Relaxed structures: Sr2TiTaO6

Shear strain was applied to Sr2TiTaO6 between [110] and [001]. The strain is the decrease of the right angle between them, in hundredths of a radian. Only the atoms relaxed in the strained cells.

Sr2TiTaO6 (P4/mmm), relaxed in PBE (VASP):
{"group": "P4/mmm", "cell": {"a": 4.01, "c": 8.033}, "sites": [["O", "2e", 0, 0.5, 0.5], ["O", "2f", 0, 0.5, 0], ["O", "2g", 0, 0, 0.2509], ["Sr", "2h", 0.5, 0.5, 0.2297], ["Ta", "1b", 0, 0, 0.5], ["Ti", "1a", 0, 0, 0]]}

Sr2TiTaO6 (P4/mmm), relaxed in vdW-DF-C09 (SIESTA):
{"group": "P4/mmm", "cell": {"a": 3.97, "c": 7.942}, "sites": [["O", "2e", 0, 0.5, 0.5], ["O", "2f", 0, 0.5, 0], ["O", "2g", 0, 0, 0.2498], ["Sr", "2h", 0.5, 0.5, 0.2317], ["Ta", "1b", 0, 0, 0.5], ["Ti", "1a", 0, 0, 0]]}

Sr2TiTaO6 (P4/mmm), +0.75% shear strain between [110] and [001], relaxed in PBE (VASP):
{"group": "C2/m", "cell": {"a": 5.671, "b": 5.671, "c": 8.033, "beta": 90.43}, "sites": [["O", "4e", 0.25, 0.25, 0], ["O", "4f", 0.25, 0.25, 0.5], ["O", "4i", 0.0002, 0, 0.7492], ["Sr", "4i", 0.0007, 0.5, 0.2297], ["Ta", "2c", 0, 0, 0.5], ["Ti", "2a", 0, 0, 0]]}

Sr2TiTaO6 (P4/mmm), +0.75% shear strain between [110] and [001], relaxed in r2SCAN (VASP):
{"group": "C2/m", "cell": {"a": 5.631, "b": 5.631, "c": 7.972, "beta": 90.43}, "sites": [["O", "4e", 0.25, 0.25, 0], ["O", "4f", 0.25, 0.25, 0.5], ["O", "4i", 0.0002, 0, 0.7492], ["Sr", "4i", 0.0006, 0.5, 0.2308], ["Ta", "2c", 0, 0, 0.5], ["Ti", "2a", 0, 0, 0]]}

Sr2TiTaO6 (P4/mmm), +0.75% shear strain between [110] and [001], relaxed in vdW-DF-C09 (SIESTA):
{"group": "C2/m", "cell": {"a": 5.615, "b": 5.615, "c": 7.942, "beta": 90.43}, "sites": [["O", "4e", 0.25, 0.25, 0], ["O", "4f", 0.25, 0.25, 0.5], ["O", "4i", 0.0001, 0, 0.7502], ["Sr", "4i", 0.0006, 0.5, 0.2317], ["Ta", "2c", 0, 0, 0.5], ["Ti", "2a", 0, 0, 0]]}

Sr2TiTaO6 (P4/mmm), +1.5% shear strain between [110] and [001], relaxed in PBE (VASP):
{"group": "C2/m", "cell": {"a": 5.671, "b": 5.671, "c": 8.034, "beta": 90.86}, "sites": [["O", "4e", 0.25, 0.25, 0], ["O", "4f", 0.25, 0.25, 0.5], ["O", "4i", 0.0005, 0, 0.7492], ["Sr", "4i", 0.0014, 0.5, 0.2297], ["Ta", "2c", 0, 0, 0.5], ["Ti", "2a", 0, 0, 0]]}

Sr2TiTaO6 (P4/mmm), +1.5% shear strain between [110] and [001], relaxed in r2SCAN (VASP):
{"group": "C2/m", "cell": {"a": 5.631, "b": 5.631, "c": 7.972, "beta": 90.86}, "sites": [["O", "4e", 0.25, 0.25, 0], ["O", "4f", 0.25, 0.25, 0.5], ["O", "4i", 0.0003, 0, 0.7492], ["Sr", "4i", 0.0012, 0.5, 0.2308], ["Ta", "2c", 0, 0, 0.5], ["Ti", "2a", 0, 0, 0]]}

Sr2TiTaO6 (P4/mmm), +1.5% shear strain between [110] and [001], relaxed in vdW-DF-C09 (SIESTA):
{"group": "C2/m", "cell": {"a": 5.615, "b": 5.615, "c": 7.942, "beta": 90.86}, "sites": [["O", "4e", 0.25, 0.25, 0], ["O", "4f", 0.25, 0.25, 0.5], ["O", "4i", 0.0002, 0, 0.7502], ["Sr", "4i", 0.0011, 0.5, 0.2317], ["Ta", "2c", 0, 0, 0.5], ["Ti", "2a", 0, 0, 0]]}

Sr2TiTaO6 (P4/mmm), +2.25% shear strain between [110] and [001], relaxed in PBE (VASP):
{"group": "C2/m", "cell": {"a": 5.672, "b": 5.671, "c": 8.034, "beta": 91.29}, "sites": [["O", "4e", 0.25, 0.25, 0], ["O", "4f", 0.25, 0.25, 0.5], ["O", "4i", 0.0007, 0, 0.7492], ["Sr", "4i", 0.0021, 0.5, 0.2297], ["Ta", "2c", 0, 0, 0.5], ["Ti", "2a", 0, 0, 0]]}

Sr2TiTaO6 (P4/mmm), +2.25% shear strain between [110] and [001], relaxed in r2SCAN (VASP):
{"group": "C2/m", "cell": {"a": 5.631, "b": 5.631, "c": 7.972, "beta": 91.29}, "sites": [["O", "4e", 0.25, 0.25, 0], ["O", "4f", 0.25, 0.25, 0.5], ["O", "4i", 0.0004, 0, 0.7493], ["Sr", "4i", 0.0018, 0.5, 0.2307], ["Ta", "2c", 0, 0, 0.5], ["Ti", "2a", 0, 0, 0]]}

Sr2TiTaO6 (P4/mmm), +2.25% shear strain between [110] and [001], relaxed in vdW-DF-C09 (SIESTA):
{"group": "C2/m", "cell": {"a": 5.615, "b": 5.615, "c": 7.942, "beta": 91.29}, "sites": [["O", "4e", 0.25, 0.25, 0], ["O", "4f", 0.25, 0.25, 0.5], ["O", "4i", 0.0003, 0, 0.7502], ["Sr", "4i", 0.0015, 0.5, 0.2317], ["Ta", "2c", 0, 0, 0.5], ["Ti", "2a", 0, 0, 0]]}
